Relaxed structures: La2Pd3Zn6

One point defect at a time was put into La2Pd3Zn6: La vacancy; Zn interstitial. The perfect cell has 33 atoms. Its lattice was held, and the atoms relaxed.

La2Pd3Zn6 (P31m), relaxed in r2SCAN:
{"group": "P31m", "cell": {"a": 7.694, "c": 4.097}, "sites": [["La", "2b", "1/3", "2/3", 0.0003], ["Pd", "3c", 0, 0.3913, 0.4992], ["Zn", "3c", 0, 0.1893, 0.9999], ["Zn", "3c", 0, 0.7293, 0.5007]]}

La2Pd3Zn6 (P31m), relaxed in PBEsol:
{"group": "P31m", "cell": {"a": 7.62, "c": 4.054}, "sites": [["La", "2b", "1/3", "2/3", 0.0004], ["Pd", "3c", 0, 0.3942, 0.4993], ["Zn", "3c", 0, 0.1903, 0.9999], ["Zn", "3c", 0, 0.7318, 0.5005]]}

A neutral La vacancy in La2Pd3Zn6 (P31m), 33-atom cell, relaxed in r2SCAN:
{"group": "R3", "cell": {"a": 13.326, "c": 12.292}, "sites": [["La", "3a", 0, 0, 0.3363], ["La", "3a", 0, 0, 0.9971], ["La", "9b", 0.0008, 0.6671, 0.9996], ["Pd", "9b", 0.1963, 0.1234, 0.4998], ["Pd", "9b", 0.1968, 0.1266, 0.8316], ["Pd", "9b", 0.2001, 0.1252, 0.1687], ["Zn", "9b", 0.0849, 0.5154, 0.1651], ["Zn", "9b", 0.086, 0.5152, 0.8336], ["Zn", "9b", 0.0873, 0.5127, 0.5013], ["Zn", "9b", 0.1218, 0.3978, 0.0025], ["Zn", "9b", 0.1287, 0.399, 0.6652], ["Zn", "9b", 0.1328, 0.4148, 0.3326]]}

A neutral La vacancy in La2Pd3Zn6 (P31m), 33-atom cell, relaxed in PBEsol:
{"group": "R3", "cell": {"a": 13.199, "c": 12.163}, "sites": [["La", "3a", 0, 0, 0.0021], ["La", "3a", 0, 0, 0.6651], ["La", "9b", 0, 0.6672, 0.9996], ["Pd", "9b", 0.1933, 0.123, 0.1661], ["Pd", "9b", 0.1937, 0.126, 0.4982], ["Pd", "9b", 0.1987, 0.1261, 0.8357], ["Zn", "9b", 0.0824, 0.513, 0.8305], ["Zn", "9b", 0.084, 0.5131, 0.5007], ["Zn", "9b", 0.0856, 0.5105, 0.1689], ["Zn", "9b", 0.1222, 0.3981, 0.6692], ["Zn", "9b", 0.1297, 0.3996, 0.332], ["Zn", "9b", 0.1338, 0.4164, 0.999]]}

A neutral Zn interstitial in La2Pd3Zn6 (P31m), 33-atom cell, relaxed in r2SCAN:
34
Lattice="-3.8468 -6.6629 4.0973 7.6937 0 4.0973 -3.8468 6.6629 4.0973" pbc="T T T"
Zn -0.974 -1.686 1.829
Zn 2.086 0.03 2.043
Zn -1.017 1.822 2.043
Zn 0.816 -1.212 4.034
Zn -1.458 0.101 4.034
Zn 0.751 1.301 3.994
Zn -3.095 -5.361 4.063
Zn 6.253 0.063 4.098
La 3.802 2.161 4.131
La -0.03 4.373 4.131
Zn -3.072 5.447 4.098
Zn -1.392 -2.412 4.156
Pd -2.298 -3.98 6.026
Zn 2.816 -4.866 6.141
Pd 1.366 -2.662 6.079
Pd -2.988 -0.148 6.079
Zn -5.622 0.006 6.141
Zn 2.012 -0.002 6.113
Pd 4.641 0 6.122
Zn -1.008 1.742 6.113
Pd -2.321 4.02 6.122
Pd 1.488 2.577 6.176
Zn 2.784 4.821 6.191
Zn -1.029 -1.783 6.479
La 3.44 -2.198 8.118
La -3.624 1.88 8.118
La 3.828 2.191 8.209
La -0.017 4.411 8.209
Zn 0.667 -1.268 8.257
Zn -1.432 -0.056 8.257
Zn 0.739 1.279 8.312
Pd 1.432 -2.648 10.301
Pd -3.009 -0.083 10.301
Pd 1.578 2.733 10.349

A neutral Zn interstitial in La2Pd3Zn6 (P31m), 33-atom cell, relaxed in PBEsol:
34
Lattice="-3.8101 -6.5993 4.0545 7.6202 0 4.0545 -3.8101 6.5993 4.0545" pbc="T T T"
Zn -0.954 -1.653 1.796
Zn 2.043 0.03 2.016
Zn -0.995 1.785 2.016
Zn -3.055 -5.292 4.017
Zn 0.808 -1.204 3.999
Zn -1.447 0.098 3.999
Zn 6.19 0.076 4.047
Zn 0.748 1.296 3.972
Zn -3.029 5.399 4.047
Zn -1.388 -2.403 4.1
La 3.788 -2.227 4.069
La 3.765 2.142 4.09
La -3.822 2.167 4.069
La -0.027 4.332 4.09
Pd -2.269 -3.929 5.985
Pd 1.35 -2.66 6.017
Pd -2.979 -0.16 6.017
Zn 2.795 -4.825 6.073
Zn -5.576 0.009 6.073
Zn 1.981 -0.006 6.064
Pd 4.584 -0.01 6.061
Zn -0.996 1.713 6.064
Pd 1.487 2.576 6.112
Pd -2.301 3.965 6.061
Zn 2.768 4.794 6.14
Zn -1.006 -1.742 6.401
La 3.406 -2.191 8.032
La -3.601 1.854 8.032
Zn 0.669 -1.259 8.176
Zn -1.425 -0.051 8.176
Zn 0.736 1.274 8.209
Pd 1.431 -2.644 10.193
Pd -3.005 -0.082 10.193
Pd 1.57 2.719 10.212
